Relaxed structures: CuRhO2

Films of CuRhO2 with (10-10) faces were cut to different thicknesses. Each has the bulk's composition, and bare surfaces. The in-plane lattice was held at the bulk's, and all atoms relaxed.

The (10-10) surface of CuRhO2 (R-3m), 3.6 Å film, relaxed in PBE (VASP):
16
Lattice="3.1222 0 0 0 17.1543 0 0 0 15.7039" pbc="T T F"
O 0 4.246 6.363
O 1.561 13.158 6.611
O 1.561 9.531 6.706
Cu 1.561 11.329 6.772
Rh 1.561 3.147 6.902
Cu 0 5.797 7.32
Rh 0 14.206 7.36
O 1.561 15.444 7.583
O 0 7.429 8.121
Rh 1.561 8.666 8.344
Cu 1.561 17.076 8.384
Rh 0 2.571 8.802
Cu 0 11.544 8.932
O 0 13.342 8.998
O 0 9.714 9.093
O 1.561 1.472 9.341

The (10-10) surface of CuRhO2 (R-3m), 4.5 Å film, relaxed in PBE (VASP):
20
Lattice="3.1222 0 0 0 17.1543 0 0 0 16.6052" pbc="T T F"
O 0 4.034 6.687
O 1.561 13.521 6.84
O 1.561 16.083 6.831
Rh 0 14.833 6.885
O 1.561 9.869 6.956
Cu 1.561 11.636 7.042
Cu 0 5.795 7.241
O 0 7.609 7.439
Rh 1.561 3.422 7.79
Cu 1.561 0 8.303
Rh 1.561 8.577 8.303
Rh 1.561 13.732 8.815
O 0 9.545 9.166
Cu 0 11.359 9.364
Cu 1.561 5.518 9.564
O 1.561 7.285 9.649
Rh 0 2.321 9.72
O 1.561 1.072 9.774
O 1.561 3.634 9.766
O 0 13.12 9.918

The (10-10) surface of CuRhO2 (R-3m), 5.4 Å film, relaxed in PBE (VASP):
24
Lattice="3.1222 0 0 0 17.1543 0 0 0 17.5066" pbc="T T F"
O 1.561 9.79 6.321
O 1.561 13.378 6.53
Cu 1.561 11.544 6.623
Rh 1.561 2.871 7.039
O 0 7.512 7.161
Rh 0 14.282 7.396
Cu 0 5.748 7.634
O 0 3.905 7.773
Rh 1.561 8.606 7.783
O 1.561 15.3 8.307
O 0 9.618 8.738
Cu 1.561 17.118 8.727
O 1.561 1.818 8.768
Cu 0 11.472 8.78
O 0 13.291 9.199
Rh 0 2.83 9.724
O 1.561 7.531 9.733
Cu 1.561 5.689 9.873
Rh 1.561 14.309 10.111
O 1.561 3.924 10.346
Rh 0 8.565 10.468
Cu 0 17.046 10.884
O 0 15.213 10.976
O 0 1.646 11.186
